Relaxed structures: SnZnO2

Hydrostatic pressure was applied to SnZnO2. The atoms and the lattice relaxed at each pressure.

SnZnO2 (Pm), unstable to distortion according to a learned potential, relaxed in PBE+D3(BJ) (GPAW):
{"group": "Pm", "cell": {"a": 4.78, "b": 3.376, "c": 11.071, "beta": 93.3}, "sites": [["O", "1a", 0.2182, 0, 0.6428], ["O", "1a", 0.6205, 0, 0.3238], ["O", "1a", 0.9488, 0, 0.99], ["O", "1b", 0.1915, 0.5, 0.8377], ["O", "1b", 0.5864, 0.5, 0.5199], ["O", "1b", 0.9188, 0.5, 0.1823], ["Sn", "1a", 0.9325, 0, 0.7805], ["Sn", "1b", 0.2049, 0.5, 0.0418], ["Sn", "1b", 0.8802, 0.5, 0.3818], ["Zn", "1a", 0.3602, 0, 0.4711], ["Zn", "1a", 0.6938, 0, 0.1414], ["Zn", "1b", 0.4442, 0.5, 0.6869]]}

SnZnO2 (Pm), at 2 GPa, relaxed in PBE+D3(BJ) (GPAW):
{"group": "Pm", "cell": {"a": 4.716, "b": 3.323, "c": 11.004, "beta": 94.12}, "sites": [["O", "1a", 0.2146, 0, 0.6419], ["O", "1a", 0.6147, 0, 0.3223], ["O", "1a", 0.9422, 0, 0.9889], ["O", "1b", 0.1982, 0.5, 0.8393], ["O", "1b", 0.5924, 0.5, 0.5212], ["O", "1b", 0.9242, 0.5, 0.1836], ["Sn", "1a", 0.9314, 0, 0.7795], ["Sn", "1b", 0.2065, 0.5, 0.0429], ["Sn", "1b", 0.882, 0.5, 0.3823], ["Zn", "1a", 0.356, 0, 0.4699], ["Zn", "1a", 0.6871, 0, 0.1399], ["Zn", "1b", 0.4506, 0.5, 0.6883]]}

SnZnO2 (Pm), at 4 GPa, relaxed in PBE+D3(BJ) (GPAW):
{"group": "Pm", "cell": {"a": 4.67, "b": 3.281, "c": 10.945, "beta": 94.73}, "sites": [["O", "1a", 0.2108, 0, 0.6409], ["O", "1a", 0.6105, 0, 0.3211], ["O", "1a", 0.9371, 0, 0.9879], ["O", "1b", 0.2031, 0.5, 0.8404], ["O", "1b", 0.5973, 0.5, 0.5225], ["O", "1b", 0.929, 0.5, 0.1846], ["Sn", "1a", 0.9297, 0, 0.7788], ["Sn", "1b", 0.208, 0.5, 0.0436], ["Sn", "1b", 0.8837, 0.5, 0.3828], ["Zn", "1a", 0.3539, 0, 0.469], ["Zn", "1a", 0.6833, 0, 0.1388], ["Zn", "1b", 0.4536, 0.5, 0.6894]]}

SnZnO2 (Pm), at 6 GPa, relaxed in PBE+D3(BJ) (GPAW):
{"group": "Pm", "cell": {"a": 4.634, "b": 3.245, "c": 10.892, "beta": 95.24}, "sites": [["O", "1a", 0.2069, 0, 0.64], ["O", "1a", 0.6069, 0, 0.3201], ["O", "1a", 0.9326, 0, 0.9871], ["O", "1b", 0.207, 0.5, 0.8414], ["O", "1b", 0.6015, 0.5, 0.5236], ["O", "1b", 0.9335, 0.5, 0.1856], ["Sn", "1a", 0.9279, 0, 0.7783], ["Sn", "1b", 0.2096, 0.5, 0.0441], ["Sn", "1b", 0.8851, 0.5, 0.3833], ["Zn", "1a", 0.3528, 0, 0.4683], ["Zn", "1a", 0.6809, 0, 0.1379], ["Zn", "1b", 0.4552, 0.5, 0.6903]]}
